Relaxed structures: BN

In BN, a fraction x of the N atoms was replaced by P. Every composition used one cell of 8 atoms with 4 of these sites, and the atoms and the lattice relaxed.

B4PN3 (Imm2), unstable to distortion according to a learned potential, relaxed in rVV10 (our DFT code):
{"group": "Imm2", "cell": {"a": 5.414, "b": 7.025, "c": 4.667}, "sites": [["B", "2a", 0, 0, 0.9472], ["B", "2b", 0, 0.5, 0.5111], ["B", "4c", 0.215, 0.5, 0.0209], ["N", "2b", 0, 0.5, 0.8365], ["N", "4c", 0.2356, 0.5, 0.3337], ["P", "2a", 0, 0, 0.3296]]}

B2PN (Amm2), relaxed in rVV10 (our DFT code):
{"group": "Amm2", "cell": {"a": 2.845, "b": 7.084, "c": 5.056}, "sites": [["B", "2a", 0, 0, 0.0401], ["B", "2b", 0.5, 0, 0.4559], ["N", "2b", 0.5, 0, 0.168], ["P", "2a", 0, 0, 0.6692]]}

B2PN (Amm2), relaxed in vdW-DF3-opt2 (Quantum ESPRESSO):
{"group": "Amm2", "cell": {"a": 2.837, "b": 6.82, "c": 5.046}, "sites": [["B", "2a", 0, 0, 0.0408], ["B", "2b", 0.5, 0, 0.4555], ["N", "2b", 0.5, 0, 0.1677], ["P", "2a", 0, 0, 0.6692]]}

B4P3N (Imm2), relaxed in rVV10 (our DFT code):
{"group": "Imm2", "cell": {"a": 6.121, "b": 7.409, "c": 5.262}, "sites": [["B", "2a", 0, 0, 0.8063], ["B", "2b", 0, 0.5, 0.2337], ["B", "4c", 0.2112, 0, 0.2289], ["N", "2a", 0, 0, 0.0863], ["P", "2b", 0, 0.5, 0.5815], ["P", "4c", 0.2347, 0, 0.584]]}

BP (Fmm2), relaxed in vdW-DF3-opt2 (Quantum ESPRESSO):
{"group": "Fmm2", "cell": {"a": 3.214, "b": 7.314, "c": 5.553}, "sites": [["B", "4a", 0, 0, 0.9999], ["P", "4a", 0, 0, 0.3335]]}

BP (Fmm2), relaxed in LDA (SIESTA):
{"group": "Fmm2", "cell": {"a": 3.224, "b": 7.173, "c": 5.568}, "sites": [["B", "4a", 0, 0, 0.9999], ["P", "4a", 0, 0, 0.3335]]}
